Relaxed structures: VCo3

In VCo3, one Co atom in 24 was replaced by Rh or Pt. All runs used one cell of 32 atoms, in which the atoms and the lattice relaxed.

VCo3 (Pm-3m), relaxed in GAM (VASP):
{"group": "Pm-3m", "cell": {"a": 3.51}, "sites": [["Co", "3c", 0, 0.5, 0.5], ["V", "1a", 0, 0, 0]]}

Rh substituting for Co in VCo3 (Pm-3m), 1 in 24, relaxed in r2SCAN (our DFT code):
{"group": "P4/mmm", "cell": {"a": 6.98, "c": 6.987}, "sites": [["Co", "1b", 0, 0, 0.5], ["Co", "1c", 0.5, 0.5, 0], ["Co", "1d", 0.5, 0.5, 0.5], ["Co", "2e", 0, 0.5, 0.5], ["Co", "2f", 0, 0.5, 0], ["Co", "8s", 0, 0.2532, 0.2545], ["Co", "8t", 0.2504, 0.5, 0.2502], ["Rh", "1a", 0, 0, 0], ["V", "4j", 0.2548, 0.2548, 0], ["V", "4k", 0.2496, 0.2496, 0.5]]}

Rh substituting for Co in VCo3 (Pm-3m), 1 in 24, relaxed in PBEsol (our DFT code):
{"group": "P4/mmm", "cell": {"a": 6.959, "c": 6.965}, "sites": [["Co", "1b", 0, 0, 0.5], ["Co", "1c", 0.5, 0.5, 0], ["Co", "1d", 0.5, 0.5, 0.5], ["Co", "2e", 0, 0.5, 0.5], ["Co", "2f", 0, 0.5, 0], ["Co", "8s", 0, 0.2533, 0.2543], ["Co", "8t", 0.2504, 0.5, 0.2502], ["Rh", "1a", 0, 0, 0], ["V", "4j", 0.2547, 0.2547, 0], ["V", "4k", 0.2496, 0.2496, 0.5]]}

Rh substituting for Co in VCo3 (Pm-3m), 1 in 24, relaxed in GAM (VASP):
{"group": "P4/mmm", "cell": {"a": 7.05, "c": 7.051}, "sites": [["Co", "1b", 0, 0, 0.5], ["Co", "1c", 0.5, 0.5, 0], ["Co", "1d", 0.5, 0.5, 0.5], ["Co", "2e", 0, 0.5, 0.5], ["Co", "2f", 0, 0.5, 0], ["Co", "8s", 0, 0.2534, 0.254], ["Co", "8t", 0.2506, 0.5, 0.2506], ["Rh", "1a", 0, 0, 0], ["V", "4j", 0.2545, 0.2545, 0], ["V", "4k", 0.2499, 0.2499, 0.5]]}

Rh substituting for Co in VCo3 (Pm-3m), 1 in 24, relaxed in HSE06 (our DFT code):
{"group": "P4/mmm", "cell": {"a": 6.943, "c": 6.952}, "sites": [["Co", "1b", 0, 0, 0.5], ["Co", "1c", 0.5, 0.5, 0], ["Co", "1d", 0.5, 0.5, 0.5], ["Co", "2e", 0, 0.5, 0.5], ["Co", "2f", 0, 0.5, 0], ["Co", "8s", 0, 0.2531, 0.2547], ["Co", "8t", 0.2505, 0.5, 0.2501], ["Rh", "1a", 0, 0, 0], ["V", "4j", 0.2548, 0.2548, 0], ["V", "4k", 0.2494, 0.2494, 0.5]]}

Pt substituting for Co in VCo3 (Pm-3m), 1 in 24, relaxed in r2SCAN (our DFT code):
{"group": "P4/mmm", "cell": {"a": 6.998, "c": 6.984}, "sites": [["Co", "1b", 0, 0, 0.5], ["Co", "1c", 0.5, 0.5, 0], ["Co", "1d", 0.5, 0.5, 0.5], ["Co", "2e", 0, 0.5, 0.5], ["Co", "2f", 0, 0.5, 0], ["Co", "8s", 0, 0.2539, 0.2552], ["Co", "8t", 0.2506, 0.5, 0.2503], ["Pt", "1a", 0, 0, 0], ["V", "4j", 0.2581, 0.2581, 0], ["V", "4k", 0.2493, 0.2493, 0.5]]}

Pt substituting for Co in VCo3 (Pm-3m), 1 in 24, relaxed in PBEsol (our DFT code):
{"group": "P4/mmm", "cell": {"a": 6.977, "c": 6.962}, "sites": [["Co", "1b", 0, 0, 0.5], ["Co", "1c", 0.5, 0.5, 0], ["Co", "1d", 0.5, 0.5, 0.5], ["Co", "2e", 0, 0.5, 0.5], ["Co", "2f", 0, 0.5, 0], ["Co", "8s", 0, 0.254, 0.255], ["Co", "8t", 0.2505, 0.5, 0.2503], ["Pt", "1a", 0, 0, 0], ["V", "4j", 0.258, 0.258, 0], ["V", "4k", 0.2493, 0.2493, 0.5]]}

Pt substituting for Co in VCo3 (Pm-3m), 1 in 24, relaxed in GAM (VASP):
{"group": "P4/mmm", "cell": {"a": 7.067, "c": 7.045}, "sites": [["Co", "1b", 0, 0, 0.5], ["Co", "1c", 0.5, 0.5, 0], ["Co", "1d", 0.5, 0.5, 0.5], ["Co", "2e", 0, 0.5, 0.5], ["Co", "2f", 0, 0.5, 0], ["Co", "8s", 0, 0.2541, 0.2544], ["Co", "8t", 0.2507, 0.5, 0.2508], ["Pt", "1a", 0, 0, 0], ["V", "4j", 0.2574, 0.2574, 0], ["V", "4k", 0.2497, 0.2497, 0.5]]}

Pt substituting for Co in VCo3 (Pm-3m), 1 in 24, relaxed in HSE06 (our DFT code):
{"group": "P4/mmm", "cell": {"a": 6.959, "c": 6.951}, "sites": [["Co", "1b", 0, 0, 0.5], ["Co", "1c", 0.5, 0.5, 0], ["Co", "1d", 0.5, 0.5, 0.5], ["Co", "2e", 0, 0.5, 0.5], ["Co", "2f", 0, 0.5, 0], ["Co", "8s", 0, 0.2535, 0.2555], ["Co", "8t", 0.2506, 0.5, 0.2501], ["Pt", "1a", 0, 0, 0], ["V", "4j", 0.2585, 0.2585, 0], ["V", "4k", 0.2491, 0.2491, 0.5]]}
